Relaxed structures: Au2InSnBi2

Films of Au2InSnBi2 with (11-20) faces were cut to different thicknesses. Each has the bulk's composition, and bare surfaces. The in-plane lattice was held at the bulk's, and all atoms relaxed.

The (11-20) surface of Au2InSnBi2 (R3m), 7.1 Å film, relaxed in PBEsol (VASP):
18
Lattice="8.5902 0.0002 0 -2.5928 7.7519 0 0 0 17.7194" pbc="T T F"
Bi 4.549 2.909 6.407
Bi 1.456 4.881 6.402
Sn -1.126 6.722 6.458
In 7.13 1.057 6.64
Au 4.299 0.022 6.657
Au -1.29 3.916 6.834
Bi 2.744 0.97 8.86
Sn 0.271 2.876 8.86
Au 2.957 3.883 8.86
In 5.68 4.785 8.86
Bi 3.247 6.753 8.86
Au -2.546 7.614 8.86
Au -1.29 3.916 10.885
Au 4.299 0.022 11.063
In 7.13 1.057 11.08
Bi 4.549 2.909 11.312
Bi 1.456 4.881 11.318
Sn -1.126 6.722 11.261

The (11-20) surface of Au2InSnBi2 (R3m), 9.4 Å film, relaxed in PBEsol (VASP):
24
Lattice="8.5902 0.0002 0 -2.5928 7.7519 0 0 0 20.0791" pbc="T T F"
Bi 4.582 2.923 6.363
Bi 1.42 4.875 6.357
In 7.162 0.972 6.507
Au 4.27 0.023 6.647
Sn -1.177 6.768 6.565
Au 7.279 3.899 6.772
Au 3.008 3.88 8.657
Sn 0.217 2.867 8.837
Bi 2.79 0.963 8.921
In 5.771 4.838 8.896
Bi 3.238 6.798 8.873
Au -2.573 7.706 9.002
Au -1.277 3.83 11.077
In 7.067 0.962 11.183
Bi 4.535 2.922 11.207
Bi 1.493 4.839 11.158
Sn -1.08 6.743 11.242
Au 4.304 0.004 11.422
Au 8.575 0.023 13.307
Au 2.973 3.899 13.432
Sn 0.119 2.892 13.514
In 5.865 4.848 13.572
Bi 2.716 1 13.722
Bi 3.285 6.799 13.716
